Trigonal PbWS3Se from first principles

This crystal was modelled from SnMoS3Se (P3m1; itself made from SnS2 by substitution) by replacing Mo by W, then replacing Sn by Pb.

How was it computed?
The geometry is from rev-vdW-DF2 (VASP, 500 eV cutoff) under symmetry constraints.

Computing times, on virtual CPUs of a shared server
Method | k-points | One run
rev-vdW-DF2 (VASP) | 12×12×3 | 2.7 min on 2 CPUs
r2SCAN+rVV10 (VASP) | 12×12×3 | 4.3 min on 4 CPUs
One run is the wall time to compute the 6-atom cell from scratch, at fixed geometry with those k-points, plus any analysis of its bands, orbitals and charges, which differs between methods.

A machine-learned potential finds that this structure, once disturbed, distorts and gains at least 164 meV per atom. The density of states is a broadened average over interpolated bands, and can be 20% or more from the value at the Fermi level itself. The formation energy's elemental references include the S8 molecule.

Where are the atoms?
The crystal is trigonal (P3m1). Its primitive cell in JSON:
{"lattice_angstrom": [[3.4993, 0.0, 0.0], [-1.7496, 3.0305, 0.0], [0.0, 0.0, 12.3157]], "species": ["S", "S", "S", "Se", "W", "Pb"], "fractional": [[0.6667, 0.3333, 0.7755], [0.3333, 0.6667, 0.2375], [0.0, 0.0, 0.0061], [0.0, 0.0, 0.4711], [0.6667, 0.3333, 0.1219], [0.3333, 0.6667, 0.6378]]}

What does the calculation predict?
Method | Formation energy (eV/atom) | Volume per atom (Å³) | Density of states at E_F (states/eV per atom)
rev-vdW-DF2 | −0.184 | 21.77 | 0.68

It has no band gap in rev-vdW-DF2, and the states at the Fermi level are mainly W d, Se p and S p.